Relaxed structures: Y6IrO12

A uniaxial stress strained Y6IrO12 along [0001]. Positive strain is tensile. Indices refer to the conventional cell of the ordered crystal (R-3). The atoms and the rest of the lattice relaxed, so that the only stress is the imposed one.

Y6IrO12 (R-3), +1.5% uniaxial strain along [0001], spin-polarized, relaxed in r2SCAN (VASP):
{"group": "R-3", "cell": {"a": 9.724, "c": 9.471}, "sites": [["Ir", "3a", 0, 0, 0], ["O", "18f", 0.0327, 0.2245, 0.4021], ["O", "18f", 0.0423, 0.1873, 0.8893], ["Y", "18f", 0.0427, 0.2551, 0.6436]]}

Y6IrO12 (R-3), +1.5% uniaxial strain along [0001], spin-polarized, relaxed in PBEsol (VASP):
{"group": "R-3", "cell": {"a": 9.663, "c": 9.408}, "sites": [["Ir", "3a", 0, 0, 0], ["O", "18f", 0.0334, 0.2245, 0.4024], ["O", "18f", 0.0425, 0.1885, 0.889], ["Y", "18f", 0.043, 0.2557, 0.6433]]}

Y6IrO12 (R-3), +3% uniaxial strain along [0001], spin-polarized, relaxed in r2SCAN (VASP):
{"group": "R-3", "cell": {"a": 9.686, "c": 9.611}, "sites": [["Ir", "3a", 0, 0, 0], ["O", "18f", 0.033, 0.2251, 0.4033], ["O", "18f", 0.0431, 0.1879, 0.89], ["Y", "18f", 0.043, 0.2557, 0.6427]]}

Y6IrO12 (R-3), +3% uniaxial strain along [0001], spin-polarized, relaxed in PBEsol (VASP):
{"group": "R-3", "cell": {"a": 9.625, "c": 9.547}, "sites": [["Ir", "3a", 0, 0, 0], ["O", "18f", 0.0337, 0.2252, 0.4036], ["O", "18f", 0.0434, 0.1891, 0.8897], ["Y", "18f", 0.0432, 0.2563, 0.6423]]}

Y6IrO12 (R-3), +4.5% uniaxial strain along [0001], spin-polarized, relaxed in r2SCAN (VASP):
{"group": "R-3", "cell": {"a": 9.65, "c": 9.751}, "sites": [["Ir", "3a", 0, 0, 0], ["O", "18f", 0.0334, 0.2258, 0.4043], ["O", "18f", 0.0443, 0.1887, 0.8909], ["Y", "18f", 0.0432, 0.2566, 0.6414]]}

Y6IrO12 (R-3), +4.5% uniaxial strain along [0001], spin-polarized, relaxed in PBEsol (VASP):
{"group": "R-3", "cell": {"a": 9.589, "c": 9.687}, "sites": [["Ir", "3a", 0, 0, 0], ["O", "18f", 0.0341, 0.2259, 0.4046], ["O", "18f", 0.0446, 0.1899, 0.8905], ["Y", "18f", 0.0435, 0.2572, 0.6411]]}

Y6IrO12 (R-3), +4.5% uniaxial strain along [0001], other dimensions held, spin-polarized, relaxed in r2SCAN (VASP):
{"group": "R-3", "cell": {"a": 9.763, "c": 9.751}, "sites": [["Ir", "3a", 0, 0, 0], ["O", "18f", 0.0324, 0.2255, 0.4036], ["O", "18f", 0.0412, 0.1868, 0.8911], ["Y", "18f", 0.0425, 0.2557, 0.6416]]}

Y6IrO12 (R-3), +4.5% uniaxial strain along [0001], other dimensions held, spin-polarized, relaxed in PBEsol (VASP):
{"group": "R-3", "cell": {"a": 9.702, "c": 9.687}, "sites": [["Ir", "3a", 0, 0, 0], ["O", "18f", 0.0331, 0.2256, 0.4039], ["O", "18f", 0.0414, 0.1879, 0.8908], ["Y", "18f", 0.0427, 0.2563, 0.6412]]}
